Relaxed structures: AuSn4

Films of AuSn4 with (001) faces were cut to different thicknesses. Each has the bulk's composition, and bare surfaces. The in-plane lattice was held at the bulk's, and all atoms relaxed.

AuSn4 (Ccce), relaxed in PBE (Quantum ESPRESSO):
{"group": "Ccce", "origin": 2, "cell": {"a": 6.666, "b": 11.975, "c": 6.556}, "sites": [["Au", "4b", 0, 0.25, 0.75], ["Sn", "16i", 0.1649, 0.1193, 0.0834]]}

The (001) surface of AuSn4 (Ccce), 6.6 Å film, relaxed in PBE (Quantum ESPRESSO):
10
Lattice="6.6652 0 0 -3.3326 5.9884 0 0 0 18.4634" pbc="T T F"
Sn 4.614 1.382 6.832
Sn -1.281 4.414 6.832
Au 3.333 5.892 7.849
Sn 2.159 1.508 8.499
Sn 1.174 4.288 8.499
Sn 5.491 1.508 9.965
Sn -2.159 4.288 9.965
Au 0 5.892 10.614
Sn 1.281 1.382 11.632
Sn 2.051 4.414 11.632

The (001) surface of AuSn4 (Ccce), 9.8 Å film, relaxed in PBE (Quantum ESPRESSO):
15
Lattice="6.6652 0 0 -3.3326 5.9884 0 0 0 21.7452" pbc="T T F"
Sn 4.477 1.022 6.444
Sn -1.144 4.774 6.444
Au 3.333 5.892 7.716
Sn 2.329 1.41 8.554
Sn 1.004 4.386 8.554
Sn 5.46 1.444 9.773
Sn -2.127 4.351 9.773
Au 0 5.892 10.873
Sn 1.205 1.444 11.972
Sn 2.127 4.351 11.972
Sn 4.336 1.41 13.191
Sn -1.004 4.386 13.191
Au 3.333 5.892 14.029
Sn 2.188 1.022 15.301
Sn 1.144 4.774 15.301

The (001) surface of AuSn4 (Ccce), 13.1 Å film, relaxed in PBE (Quantum ESPRESSO):
20
Lattice="6.6652 0 0 -3.3326 5.9884 0 0 0 25.0269" pbc="T T F"
Sn 4.49 0.998 6.434
Sn -1.157 4.797 6.434
Au 3.333 5.892 7.721
Sn 2.326 1.427 8.529
Sn 1.006 4.368 8.529
Sn 5.425 1.461 9.746
Sn -2.092 4.335 9.746
Au 0 5.892 10.896
Sn 1.06 1.397 11.871
Sn 2.273 4.399 11.871
Sn 4.392 1.397 13.156
Sn -1.06 4.399 13.156
Au 3.333 5.892 14.131
Sn 2.092 1.461 15.281
Sn 1.241 4.335 15.281
Sn 5.659 1.427 16.498
Sn -2.326 4.368 16.498
Au 0 5.892 17.306
Sn 1.157 0.998 18.593
Sn 2.175 4.797 18.593

The (001) surface of AuSn4 (Ccce), 13.1 Å film, relaxed in PBEsol (VASP):
20
Lattice="6.5552 0 0 -3.2776 5.8719 0 0 0 25.0269" pbc="T T F"
Sn 4.569 1.292 6.748
Sn -1.291 4.391 6.748
Au 3.278 5.777 7.923
Sn 2.256 1.408 8.652
Sn 1.022 4.275 8.652
Sn 5.367 1.46 9.896
Sn -2.089 4.223 9.896
Au 0 5.777 10.957
Sn 1.069 1.432 11.89
Sn 2.208 4.251 11.89
Sn 4.347 1.432 13.137
Sn -1.069 4.251 13.137
Au 3.278 5.777 14.07
Sn 2.089 1.46 15.131
Sn 1.189 4.223 15.131
Sn 5.534 1.408 16.375
Sn -2.256 4.275 16.375
Au 0 5.777 17.104
Sn 1.291 1.292 18.279
Sn 1.987 4.391 18.279
